Relaxed structures: WSeO6

In WSeO6, every W atom was replaced by Cr or Te. Each began in the structure of WSeO6, and the atoms and the lattice relaxed within its symmetry.

TeSeO6 (Pmma), held on the lattice of WSeO6, relaxed in PBE (VASP):
{"group": "Pmma", "cell": {"a": 7.423, "b": 7.35, "c": 4.257}, "sites": [["O", "2a", 0, 0, 0], ["O", "2b", 0, 0.5, 0], ["O", "2e", 0.25, 0, 0.4555], ["O", "2f", 0.25, 0.5, 0.4763], ["O", "4k", 0.25, 0.2292, 0.9106], ["Se", "2e", 0.25, 0, 0.0777], ["Te", "2f", 0.25, 0.5, 0.9111]]}
